Computed properties of SrMgNiPdSi2 (P2/c)

SrMgNiPdSi2 was derived from SrMgPt2Si2 (P-3m1) by replacing Pt by Ni, then making a 2 + 2 superlattice of Ni and Pd (11-20) planes (on the ordered crystal's own axes).

Method
Structure relaxed by r2SCAN in the program VASP. Relaxed separately: the machine-learned potential SevenNet-0.

Computing times, on virtual CPUs of a shared Intel Xeon server
Method | k-points | One run
r2SCAN (VASP) | 4×4×4 | 5.2 min on 16 CPUs
SevenNet-0 | n/a | under 1 s on 1 CPU
One run is the wall time to compute the 24-atom cell from scratch, at fixed geometry with those k-points, plus any analysis of its bands, orbitals and charges, which differs between methods.

The properties listed below are for a state with no moment on Ni. The density of states is a broadened average over interpolated bands, and can be 20% or more from the value at the Fermi level itself.

Structure
data_SrMgNiPdSi2
_symmetry_space_group_name_H-M 'P2/c'
_symmetry_Int_Tables_number 13
_cell_length_a 7.272
_cell_length_b 8.383
_cell_length_c 7.264
_cell_angle_alpha 90
_cell_angle_beta 90.08
_cell_angle_gamma 90
loop_
_atom_site_label
_atom_site_fract_x
_atom_site_fract_y
_atom_site_fract_z
Mg1 0.5 0.3764 0.25
Mg2 0.5 0.1272 0.75
Si1 0.3033 0.6363 0.4237
Si2 0.3095 0.1157 0.41
Sr1 0 0.3736 0.25
Sr2 0 0.1221 0.75
Pd1 0.3338 0.6261 0.0831
Ni1 0.3646 0.1224 0.0851

Properties
Method | Formation energy (eV/atom) | Volume per atom (Å³) | Bulk modulus (GPa) | Density of states within 0.4 eV of E_F (states/eV per atom)
r2SCAN | −0.600 | 18.45 | n/a | 0.42
SevenNet-0 | −0.571 | 18.65 | 78 | n/a

It has no band gap in r2SCAN.

Stability
At 0 K, SevenNet-0 finds no imaginary vibration at the zone centre.